Computed properties of Mg3ZrIr4 (Im-3m)

The starting structure is a calculated one from the Alexandria database (agm005957510).

How was it computed?
The geometry is from r2SCAN (our DFT code, 500 eV cutoff) under symmetry constraints. Values from PBEsol (our DFT code) and the machine-learned potential PET-OMat-S follow a separate relaxation.

Computing times, on virtual CPUs of a shared Intel Xeon server
Method | k-points | One run
r2SCAN (our DFT code) | 9×9×9 | 72 s on 1 CPU
PBEsol (our DFT code) | 9×9×9 | 40 s on 1 CPU
MS-PBEl (VASP) | 9×9×9 | not given
rSCAN (VASP) | 9×9×9 | not given
HISS+SOC (our DFT code) | 7×7×7 | 4.5 min on 16 CPUs
HSE06 (our DFT code) | 7×7×7 | 70 s on 6 CPUs
PET-OMat-S | n/a | under 1 s on 1 CPU
One run is the wall time to compute the 8-atom cell from scratch, at fixed geometry with those k-points, plus any analysis of its bands, orbitals and charges, which differs between methods.

The resistivity is only the part that phonons cause in a perfect, ordered crystal, by the Boltzmann equation with harmonic phonons and no thermal expansion. In tests, half of 74 compounds measured 1.1 to 2 times r2SCAN's value, or 1.2 to 2.1 times PBEsol's, in part from their defects. A quarter measured more, carbides often several times as much, and a few about a third less than was computed. Spin-orbit coupling is left out, and can matter with Ir: in tests with Ta, W, Re, Ir and Pt, leaving it out put the resistivity 4 to 36% low.

What does the calculation predict?
Method | Formation energy (eV/atom) | Volume per atom (Å³) | Resistivity from phonons at 300 K (mean over directions), in μΩ cm | Bulk modulus (GPa)
r2SCAN | −0.595 | 15.48 | n/a | n/a
PBEsol | −0.477 | 15.30 | 4.17 | 176
PET-OMat-S | −0.531 | 15.83 | n/a | 160

It has no band gap in r2SCAN. It has none in HISS+SOC or HSE06 either.

What is known of its stability?
At 0 K, PBEsol finds no imaginary vibration in a supercell of 64 atoms.

Where are the atoms?
The crystal is cubic (Im-3m). Its primitive cell in POSCAR format:
Mg3ZrIr4
1.0
-3.14 3.14 3.14
3.14 -3.14 3.14
3.14 3.14 -3.14
Mg Zr Ir
3 1 4
Direct
0 0.5 0.5
0.5 0 0.5
0.5 0.5 0
0 0 0
0.5 0.5 0.5
0.5 0 0
0 0 0.5
0 0.5 0